Relaxed structures: NbMo2Pt

In NbMo2Pt, one Mo atom in 16 was replaced by Fe, Ta or Re. All runs used one cell of 32 atoms, in which the atoms and the lattice relaxed.

NbMo2Pt (P42/mmc), relaxed in PBEsol:
{"group": "P4_2/mmc", "cell": {"a": 5.005, "c": 5.03}, "sites": [["Mo", "4m", 0.2503, 0.5, 0], ["Nb", "2e", 0, 0, 0.25], ["Pt", "2d", 0, 0.5, 0.5]]}

Fe substituting for Mo in NbMo2Pt (P42/mmc), 1 in 16, spin-polarized, relaxed in PBEsol:
{"group": "Imm2", "cell": {"a": 9.984, "b": 10.038, "c": 9.982}, "sites": [["Fe", "2a", 0, 0, 0.3746], ["Mo", "2a", 0, 0, 0.123], ["Mo", "2a", 0, 0, 0.6221], ["Mo", "2a", 0, 0, 0.8746], ["Mo", "2b", 0, 0.5, 0.1259], ["Mo", "2b", 0, 0.5, 0.3745], ["Mo", "2b", 0, 0.5, 0.6255], ["Mo", "2b", 0, 0.5, 0.8758], ["Mo", "8e", 0.1247, 0.248, 0.4993], ["Mo", "8e", 0.1247, 0.2487, 0.0003], ["Nb", "8e", 0.2465, 0.1245, 0.2514], ["Nb", "8e", 0.2484, 0.1253, 0.7497], ["Pt", "4c", 0.2474, 0.5, 0.5002], ["Pt", "4c", 0.248, 0, 0.4974], ["Pt", "4d", 0, 0.2484, 0.2531], ["Pt", "4d", 0, 0.2535, 0.7498]]}

Fe substituting for Mo in NbMo2Pt (P42/mmc), 1 in 16, spin-polarized, relaxed in r2SCAN (doubtful):
{"group": "Imm2", "cell": {"a": 10.047, "b": 10.111, "c": 10.065}, "sites": [["Fe", "2a", 0, 0, 0.3753], ["Mo", "2a", 0, 0, 0.1196], ["Mo", "2a", 0, 0, 0.6261], ["Mo", "2a", 0, 0, 0.8743], ["Mo", "2b", 0, 0.5, 0.1264], ["Mo", "2b", 0, 0.5, 0.3736], ["Mo", "2b", 0, 0.5, 0.6257], ["Mo", "2b", 0, 0.5, 0.8765], ["Mo", "8e", 0.1244, 0.2501, 0.0006], ["Mo", "8e", 0.1245, 0.251, 0.5002], ["Nb", "8e", 0.2483, 0.1243, 0.2503], ["Nb", "8e", 0.2493, 0.1254, 0.7495], ["Pt", "4c", 0.2454, 0, 0.4957], ["Pt", "4c", 0.2483, 0.5, 0.4995], ["Pt", "4d", 0, 0.2451, 0.2544], ["Pt", "4d", 0, 0.2527, 0.7505]]}

Ta substituting for Mo in NbMo2Pt (P42/mmc), 1 in 16, relaxed in PBEsol:
{"group": "Imm2", "cell": {"a": 10.016, "b": 10.076, "c": 10.039}, "sites": [["Mo", "2a", 0, 0, 0.1209], ["Mo", "2a", 0, 0, 0.6303], ["Mo", "2a", 0, 0, 0.875], ["Mo", "2b", 0, 0.5, 0.1254], ["Mo", "2b", 0, 0.5, 0.3744], ["Mo", "2b", 0, 0.5, 0.6252], ["Mo", "2b", 0, 0.5, 0.8769], ["Mo", "8e", 0.1246, 0.2554, 0.5017], ["Mo", "8e", 0.1247, 0.2539, 0.0005], ["Nb", "8e", 0.2461, 0.3752, 0.7478], ["Nb", "8e", 0.2474, 0.375, 0.2495], ["Pt", "4c", 0.2453, 0, 0.4975], ["Pt", "4c", 0.2467, 0, 0.9984], ["Pt", "4d", 0, 0.2433, 0.2514], ["Pt", "4d", 0, 0.2465, 0.7514], ["Ta", "2a", 0, 0, 0.3763]]}

Ta substituting for Mo in NbMo2Pt (P42/mmc), 1 in 16, relaxed in r2SCAN:
{"group": "Imm2", "cell": {"a": 10.079, "b": 10.152, "c": 10.094}, "sites": [["Mo", "2a", 0, 0, 0.1206], ["Mo", "2a", 0, 0, 0.6306], ["Mo", "2a", 0, 0, 0.8752], ["Mo", "2b", 0, 0.5, 0.1256], ["Mo", "2b", 0, 0.5, 0.3742], ["Mo", "2b", 0, 0.5, 0.6254], ["Mo", "2b", 0, 0.5, 0.8772], ["Mo", "8e", 0.1246, 0.2558, 0.0006], ["Mo", "8e", 0.1246, 0.257, 0.5018], ["Nb", "8e", 0.2448, 0.3752, 0.7476], ["Nb", "8e", 0.246, 0.3751, 0.2494], ["Pt", "4c", 0.2434, 0, 0.497], ["Pt", "4c", 0.245, 0, 0.9982], ["Pt", "4d", 0, 0.2407, 0.2518], ["Pt", "4d", 0, 0.2441, 0.7514], ["Ta", "2a", 0, 0, 0.3765]]}

Re substituting for Mo in NbMo2Pt (P42/mmc), 1 in 16, relaxed in PBEsol:
{"group": "Imm2", "cell": {"a": 10.001, "b": 10.051, "c": 10.011}, "sites": [["Mo", "2a", 0, 0, 0.1243], ["Mo", "2a", 0, 0, 0.6256], ["Mo", "2a", 0, 0, 0.875], ["Mo", "2b", 0, 0.5, 0.1248], ["Mo", "2b", 0, 0.5, 0.3749], ["Mo", "2b", 0, 0.5, 0.6251], ["Mo", "2b", 0, 0.5, 0.8751], ["Mo", "8e", 0.1247, 0.2461, 0.4995], ["Mo", "8e", 0.1249, 0.2479, 0.9997], ["Nb", "8e", 0.2472, 0.1248, 0.2505], ["Nb", "8e", 0.2485, 0.1251, 0.7504], ["Pt", "4c", 0.2476, 0.5, 0.5001], ["Pt", "4c", 0.2481, 0.5, 0.0005], ["Pt", "4d", 0, 0.2529, 0.7499], ["Pt", "4d", 0, 0.253, 0.2499], ["Re", "2a", 0, 0, 0.3741]]}

Re substituting for Mo in NbMo2Pt (P42/mmc), 1 in 16, relaxed in r2SCAN:
{"group": "Imm2", "cell": {"a": 10.059, "b": 10.124, "c": 10.069}, "sites": [["Mo", "2a", 0, 0, 0.1247], ["Mo", "2a", 0, 0, 0.6254], ["Mo", "2a", 0, 0, 0.8748], ["Mo", "2b", 0, 0.5, 0.1248], ["Mo", "2b", 0, 0.5, 0.3748], ["Mo", "2b", 0, 0.5, 0.6253], ["Mo", "2b", 0, 0.5, 0.875], ["Mo", "8e", 0.1246, 0.2447, 0.4995], ["Mo", "8e", 0.1249, 0.2467, 0.9997], ["Nb", "8e", 0.2463, 0.1249, 0.2505], ["Nb", "8e", 0.2476, 0.1251, 0.7505], ["Pt", "4c", 0.2465, 0.5, 0.5002], ["Pt", "4c", 0.247, 0.5, 0.0005], ["Pt", "4d", 0, 0.2545, 0.7499], ["Pt", "4d", 0, 0.2547, 0.2501], ["Re", "2a", 0, 0, 0.3735]]}
